Relaxed structures: Cu2Co7Ni

In Cu2Co7Ni at 20 GPa, every Cu atom was replaced by Al, Fe or Ru. Each began in the structure of Cu2Co7Ni, and the atoms and the lattice relaxed at 20 GPa within its symmetry.

Al2Co7Ni (P3m1), at 20 GPa, spin-polarized, relaxed in PBEsol (VASP):
{"group": "P3m1", "cell": {"a": 2.47, "c": 18.973}, "sites": [["Al", "1b", "1/3", "2/3", 0.4501], ["Al", "1c", "2/3", "1/3", 0.7493], ["Co", "1b", "1/3", "2/3", 0.25], ["Co", "1b", "1/3", "2/3", 0.6493], ["Co", "1b", "1/3", "2/3", 0.8509], ["Co", "1c", "2/3", "1/3", 0.1512], ["Co", "1c", "2/3", "1/3", 0.3493], ["Co", "1c", "2/3", "1/3", 0.5503], ["Co", "1c", "2/3", "1/3", 0.9496], ["Ni", "1b", "1/3", "2/3", 0.0499]]}

Ru2Co7Ni (P3m1), at 20 GPa, spin-polarized, relaxed in PBEsol (VASP):
{"group": "P3m1", "cell": {"a": 2.482, "c": 19.377}, "sites": [["Co", "1b", "1/3", "2/3", 0.2463], ["Co", "1b", "1/3", "2/3", 0.6482], ["Co", "1b", "1/3", "2/3", 0.8565], ["Co", "1c", "2/3", "1/3", 0.1497], ["Co", "1c", "2/3", "1/3", 0.3437], ["Co", "1c", "2/3", "1/3", 0.5514], ["Co", "1c", "2/3", "1/3", 0.953], ["Ni", "1b", "1/3", "2/3", 0.0512], ["Ru", "1b", "1/3", "2/3", 0.4477], ["Ru", "1c", "2/3", "1/3", 0.7521]]}
